Relaxed structures: YVO4

In YVO4, one V atom in 8 was replaced by Cr, Ni or Ga. All runs used one cell of 48 atoms, in which the atoms and the lattice relaxed.

Cr substituting for V in YVO4 (I41/amd), 1 in 8, spin-polarized, relaxed in r2SCAN:
{"group": "I-42m", "cell": {"a": 10.081, "c": 12.557}, "sites": [["Cr", "2a", 0, 0, 0], ["O", "8i", 0.0918, 0.0918, 0.9144], ["O", "8i", 0.092, 0.092, 0.4131], ["O", "8i", 0.158, 0.158, 0.7127], ["O", "8i", 0.158, 0.158, 0.212], ["O", "16j", 0.0917, 0.4076, 0.8369], ["O", "16j", 0.1576, 0.3417, 0.5386], ["V", "2b", 0, 0, 0.5], ["V", "4d", 0, 0.5, 0.25], ["V", "8i", 0.2498, 0.2498, 0.6255], ["Y", "4c", 0, 0.5, 0], ["Y", "4e", 0, 0, 0.2494], ["Y", "8i", 0.2499, 0.2499, 0.3757]]}

Cr substituting for V in YVO4 (I41/amd), 1 in 8, spin-polarized, relaxed in PBEsol:
{"group": "I-42m", "cell": {"a": 10.049, "c": 12.468}, "sites": [["Cr", "2a", 0, 0, 0], ["O", "8i", 0.0915, 0.0915, 0.9134], ["O", "8i", 0.0923, 0.0923, 0.4125], ["O", "8i", 0.1577, 0.1577, 0.7134], ["O", "8i", 0.1577, 0.1577, 0.2126], ["O", "16j", 0.0923, 0.4075, 0.8375], ["O", "16j", 0.1576, 0.3422, 0.5379], ["V", "2b", 0, 0, 0.5], ["V", "4d", 0, 0.5, 0.25], ["V", "8i", 0.2498, 0.2498, 0.6255], ["Y", "4c", 0, 0.5, 0], ["Y", "4e", 0, 0, 0.2496], ["Y", "8i", 0.25, 0.25, 0.8757]]}

Cr substituting for V in YVO4 (I41/amd), 1 in 8, spin-polarized, relaxed in r2SCAN+rVV10:
{"group": "I-42m", "cell": {"a": 10.045, "c": 12.536}, "sites": [["Cr", "2a", 0, 0, 0], ["O", "8i", 0.092, 0.092, 0.9143], ["O", "8i", 0.0923, 0.0923, 0.4131], ["O", "8i", 0.1577, 0.1577, 0.7128], ["O", "8i", 0.1578, 0.1578, 0.212], ["O", "16j", 0.0919, 0.4073, 0.8369], ["O", "16j", 0.1573, 0.3419, 0.5385], ["V", "2b", 0, 0, 0.5], ["V", "4d", 0, 0.5, 0.25], ["V", "8i", 0.2498, 0.2498, 0.6255], ["Y", "4c", 0, 0.5, 0], ["Y", "4e", 0, 0, 0.2494], ["Y", "8i", 0.2499, 0.2499, 0.3757]]}

Ni substituting for V in YVO4 (I41/amd), 1 in 8, spin-polarized, relaxed in r2SCAN:
{"group": "I-42m", "cell": {"a": 10.09, "c": 12.566}, "sites": [["Ni", "2a", 0, 0, 0], ["O", "8i", 0.0919, 0.0919, 0.4132], ["O", "8i", 0.0934, 0.0934, 0.9098], ["O", "8i", 0.1577, 0.1577, 0.2117], ["O", "8i", 0.1583, 0.1583, 0.7109], ["O", "16j", 0.0914, 0.4075, 0.3368], ["O", "16j", 0.1575, 0.3415, 0.0377], ["V", "2b", 0, 0, 0.5], ["V", "4d", 0, 0.5, 0.25], ["V", "8i", 0.2494, 0.2494, 0.1245], ["Y", "4c", 0, 0.5, 0], ["Y", "4e", 0, 0, 0.2493], ["Y", "8i", 0.2491, 0.2491, 0.3745]]}

Ni substituting for V in YVO4 (I41/amd), 1 in 8, spin-polarized, relaxed in PBEsol (doubtful):
{"group": "I-42m", "cell": {"a": 10.039, "c": 12.493}, "sites": [["Ni", "2a", 0, 0, 0], ["O", "8i", 0.0873, 0.0873, 0.9053], ["O", "8i", 0.093, 0.093, 0.4136], ["O", "8i", 0.1582, 0.1582, 0.713], ["O", "8i", 0.1582, 0.1582, 0.2148], ["O", "16j", 0.0919, 0.4072, 0.3375], ["O", "16j", 0.156, 0.3404, 0.0381], ["V", "2b", 0, 0, 0.5], ["V", "4d", 0, 0.5, 0.25], ["V", "8i", 0.249, 0.249, 0.1261], ["Y", "4c", 0, 0.5, 0], ["Y", "4e", 0, 0, 0.2515], ["Y", "8i", 0.2491, 0.2491, 0.8768]]}

Ni substituting for V in YVO4 (I41/amd), 1 in 8, spin-polarized, relaxed in r2SCAN+rVV10:
{"group": "I-42m", "cell": {"a": 10.054, "c": 12.545}, "sites": [["Ni", "2a", 0, 0, 0], ["O", "8i", 0.0921, 0.0921, 0.4131], ["O", "8i", 0.0936, 0.0936, 0.9098], ["O", "8i", 0.1575, 0.1575, 0.2118], ["O", "8i", 0.1581, 0.1581, 0.7109], ["O", "16j", 0.0917, 0.4072, 0.3368], ["O", "16j", 0.1572, 0.3417, 0.0377], ["V", "2b", 0, 0, 0.5], ["V", "4d", 0, 0.5, 0.25], ["V", "8i", 0.2494, 0.2494, 0.1245], ["Y", "4c", 0, 0.5, 0], ["Y", "4e", 0, 0, 0.2494], ["Y", "8i", 0.2491, 0.2491, 0.3745]]}

Ga substituting for V in YVO4 (I41/amd), 1 in 8, spin-polarized, relaxed in r2SCAN:
{"group": "I-42m", "cell": {"a": 10.093, "c": 12.646}, "sites": [["Ga", "2a", 0, 0, 0], ["O", "8i", 0.0921, 0.0921, 0.4139], ["O", "8i", 0.0949, 0.0949, 0.9032], ["O", "8i", 0.1566, 0.1566, 0.2098], ["O", "8i", 0.1592, 0.1592, 0.7064], ["O", "16j", 0.0908, 0.407, 0.3363], ["O", "16j", 0.1561, 0.3404, 0.0361], ["V", "2b", 0, 0, 0.5], ["V", "4d", 0, 0.5, 0.25], ["V", "8i", 0.2482, 0.2482, 0.1221], ["Y", "4c", 0, 0.5, 0], ["Y", "4e", 0, 0, 0.252], ["Y", "8i", 0.2495, 0.2495, 0.3728]]}

Ga substituting for V in YVO4 (I41/amd), 1 in 8, spin-polarized, relaxed in PBEsol:
{"group": "I-42m", "cell": {"a": 10.061, "c": 12.561}, "sites": [["Ga", "2a", 0, 0, 0], ["O", "8i", 0.0926, 0.0926, 0.4134], ["O", "8i", 0.0952, 0.0952, 0.9019], ["O", "8i", 0.1566, 0.1566, 0.2104], ["O", "8i", 0.1587, 0.1587, 0.7064], ["O", "16j", 0.091, 0.4066, 0.3368], ["O", "16j", 0.1558, 0.3407, 0.0355], ["V", "2b", 0, 0, 0.5], ["V", "4d", 0, 0.5, 0.25], ["V", "8i", 0.2483, 0.2483, 0.122], ["Y", "4c", 0, 0.5, 0], ["Y", "4e", 0, 0, 0.2516], ["Y", "8i", 0.2496, 0.2496, 0.873]]}

Ga substituting for V in YVO4 (I41/amd), 1 in 8, spin-polarized, relaxed in r2SCAN+rVV10:
{"group": "I-42m", "cell": {"a": 10.056, "c": 12.623}, "sites": [["Ga", "2a", 0, 0, 0], ["O", "8i", 0.0923, 0.0923, 0.4138], ["O", "8i", 0.0951, 0.0951, 0.9032], ["O", "8i", 0.1564, 0.1564, 0.2098], ["O", "8i", 0.1589, 0.1589, 0.7065], ["O", "16j", 0.091, 0.4067, 0.3364], ["O", "16j", 0.1559, 0.3407, 0.036], ["V", "2b", 0, 0, 0.5], ["V", "4d", 0, 0.5, 0.25], ["V", "8i", 0.2483, 0.2483, 0.1221], ["Y", "4c", 0, 0.5, 0], ["Y", "4e", 0, 0, 0.252], ["Y", "8i", 0.2495, 0.2495, 0.3727]]}
